Relaxed structures: CrCo5Ga4

Films of CrCo5Ga4 were cut with (110) or (101) faces. Each has the bulk's composition, and bare surfaces. Indices refer to the conventional cell of the ordered crystal (P4/mmm). On the cubic axes of the simpler crystal in which Cr and Ga aren't told apart, (110) is of the type {110} and (101) is of the type {510}. The in-plane lattice was held at the bulk's, and all atoms relaxed.

The (101) surface of CrCo5Ga4 (P4/mmm), 8.3 Å film, spin-polarized, relaxed in PBEsol:
30
Lattice="14.5179 0 0 0 2.8302 0 0 0 20.7973" pbc="T T F"
Ga 8.249 0 6.588
Co 0.923 1.415 6.677
Ga 11.309 0 7.116
Co 4.003 1.415 7.117
Cr 13.972 0 7.601
Co 6.707 1.415 7.668
Ga 2.271 0 8.072
Co 9.565 1.415 8.078
Ga 5.047 0 8.709
Co 12.328 1.415 8.805
Ga 7.851 0 9.29
Co 0.497 1.415 9.254
Ga 10.64 0 9.874
Co 3.342 1.415 9.863
Cr 13.414 0 10.399
Co 6.155 1.415 10.399
Ga 1.67 0 10.923
Co 8.969 1.415 10.934
Ga 4.459 0 11.507
Co 11.814 1.415 11.544
Co 14.501 1.415 11.993
Ga 7.264 0 12.089
Ga 10.039 0 12.725
Co 2.746 1.415 12.719
Co 5.603 1.415 13.129
Cr 12.857 0 13.196
Ga 1.001 0 13.681
Co 8.308 1.415 13.68
Co 11.387 1.415 14.12
Ga 4.061 0 14.21
